Crystal record: Pt2IrIn (P4/mmm)

Pt2IrIn was modelled from Pt2CuIn (P4/mmm) by replacing Cu by Ir.

How was it computed?
VASP relaxed the cell in PBEsol, with PBE PAW potentials (In_d, Ir, Pt), a 520 eV cutoff, Gaussian smearing of 0.1 eV. A copy was also relaxed with the machine-learned potential MACE-MPA-0.

Computing times, on virtual CPUs of a shared server
Method | k-points | One run
PBEsol (VASP) | 10×10×10 | 78 s on 1 CPU
r2SCAN (VASP) | 10×10×10 | 3.8 min on 2 CPUs
MACE-MPA-0 | n/a | under 1 s on 1 CPU
One run is the wall time to compute the 4-atom cell from scratch, at fixed geometry with those k-points, plus any analysis of its bands, orbitals and charges, which differs between methods.

The plasma energy is the unscreened one, from the bands' slopes on the Fermi surface, which was sampled on a fine grid of its own, and not on the k-mesh. It is not the plasmon's energy, which is shifted by transitions between bands. Among metals that have been measured, Drude fits to optical data mostly come within 10% of such values for simple and noble metals. They are up to about 40% lower for transition metals and their compounds, and lower still for strongly correlated ones. The mean over directions is a root mean square. Spin-orbit coupling can matter with Ir and Pt: in tests on metals with 5d elements, it lowered the plasma energy by 5% typically and 17% at most. The product ρλ of resistivity and mean free path follows from the Fermi surface alone, which was sampled on a fine grid of its own, and not on the k-mesh. It assumes one mean free path λ for all electrons, and gives neither ρ nor λ by itself. The smaller it is, the less resistivity a thin film's or wire's surfaces add. As a guide to real films it is rough: among metals that have been measured, fits to resistivity against thickness match it for some, and are larger for most, at times tenfold. The mean over directions is a harmonic one. Spin-orbit coupling can matter with Ir and Pt: in tests on W and Pt, it raised ρλ by 10 to 25%.

Where are the atoms?
data_Pt2IrIn
_symmetry_space_group_name_H-M 'P4/mmm'
_symmetry_Int_Tables_number 123
_cell_length_a 3.926
_cell_length_b 3.926
_cell_length_c 4.066
_cell_angle_alpha 90
_cell_angle_beta 90
_cell_angle_gamma 90
loop_
_atom_site_label
_atom_site_fract_x
_atom_site_fract_y
_atom_site_fract_z
Ir1 0 0 0
In1 0.5 0.5 0
Pt1 0 0.5 0.5

What does the calculation predict?
Formation energy (eV/atom): PBEsol gives −0.166, MACE-MPA-0 gives −0.175
Volume per atom (Å³): PBEsol gives 15.67, MACE-MPA-0 gives 16.25
Drude plasma energy (mean over directions), in eV: PBEsol gives 5.78
Resistivity times mean free path, ρλ (mean over directions), in 10⁻¹⁶ Ω m²: PBEsol gives 8.4

It has no band gap in PBEsol, and the states at the Fermi level are mainly Pt d and Ir d.

What is known of its stability?
At 0 K, PBEsol finds no imaginary vibration at the zone centre.